Tetragonal Co5Al from first principles

Co5Al was derived from Pt5Al (P4/mmm) by replacing Pt by Co.

The geometry is from PBEsol (420 eV cutoff) under symmetry constraints. Single-point runs followed with the hybrid HSE06 and the hybrid HISS. Values from the machine-learned potential PET-OMat-S follow a separate relaxation.

Computing times, on virtual CPUs of a shared AMD EPYC server
Method | k-points | One run
PBEsol | 14×14×4 | 51 s on 1 CPU
HSE06 | 11×11×3 | 2.1 min on 6 CPUs
HISS | 11×11×3 | 2 min on 6 CPUs
PET-OMat-S | n/a | under 1 s on 1 CPU
PBEsol+DMFT (w2dynamics) | 18×18×6 | not given
One run is the wall time to compute the 6-atom cell from scratch, at fixed geometry with those k-points, plus any analysis of its bands, orbitals and charges, which differs between methods. DMFT's k-points and times are for primitive cells, which can have fewer atoms, and one run covers its bands and all the iterations of its loop.

HSE06 tends to make a metal's bands too wide and its moments too large, so a GGA is often nearer to measurement. HISS tends to make a metal's bands too wide and its moments too large, so a GGA is often nearer to measurement. HISS is a doubly range-separated hybrid on PBE, with exact exchange only at middle range. The density of states is a broadened average over interpolated bands, and can be 20% or more from the value at the Fermi level itself. Bulk Co5Al was computed with parallel spins. At its relaxed geometry under PBEsol, the lower of two antiparallel starts ends within 15 meV per magnetic atom, so the true order is left open.

The crystal is tetragonal (P4/mmm). Its primitive cell in extended XYZ format, in Å:
6
Lattice="2.5742 0 0 0 2.5742 0 0 0 9.768" pbc="T T T"
Al 1.287 1.287 4.884
Co 0 0 0
Co 0 0 3.204
Co 0 0 6.564
Co 1.287 1.287 1.631
Co 1.287 1.287 8.137

At 0 K, PBEsol finds no imaginary vibration at the zone centre.

Property | Method and value
Formation energy (eV/atom) | PBEsol gives −0.100, PET-OMat-S gives −0.107
Spin moment per atom (μB) | PBEsol gives 1.15, HSE06 gives 1.43, HISS gives 1.44
Volume per atom (Å³) | PBEsol gives 10.79, PET-OMat-S gives 11.22
Bulk modulus (GPa) | PBEsol gives 213, PET-OMat-S gives 177
Density of states at E_F (states/eV per atom) | PBEsol gives 1.07, HSE06 gives 0.33, HISS gives 0.31
Shear modulus (GPa) | PBEsol gives 92, PET-OMat-S gives 74
Debye temperature from elasticity (K) | PBEsol gives 503, PET-OMat-S gives 455

It has no band gap in PBEsol, and the states at the Fermi level are mainly Co d. It has none in HSE06 or HISS either. The force field EAM disagrees on the shear modulus, giving 47 GPa. r2SCAN in a DFT program has no result, as it relaxes the crystal to another structure. Dynamical mean-field theory (PBEsol+DMFT in w2dynamics; U = 7.3 eV and J = 0.88 eV on Co d) describes the paramagnet at 600 K. Such results depend on U and J. The paramagnet is a Fermi liquid. It has a mass enhancement of 2.3 and unscreened d moments of up to 0.9 μB.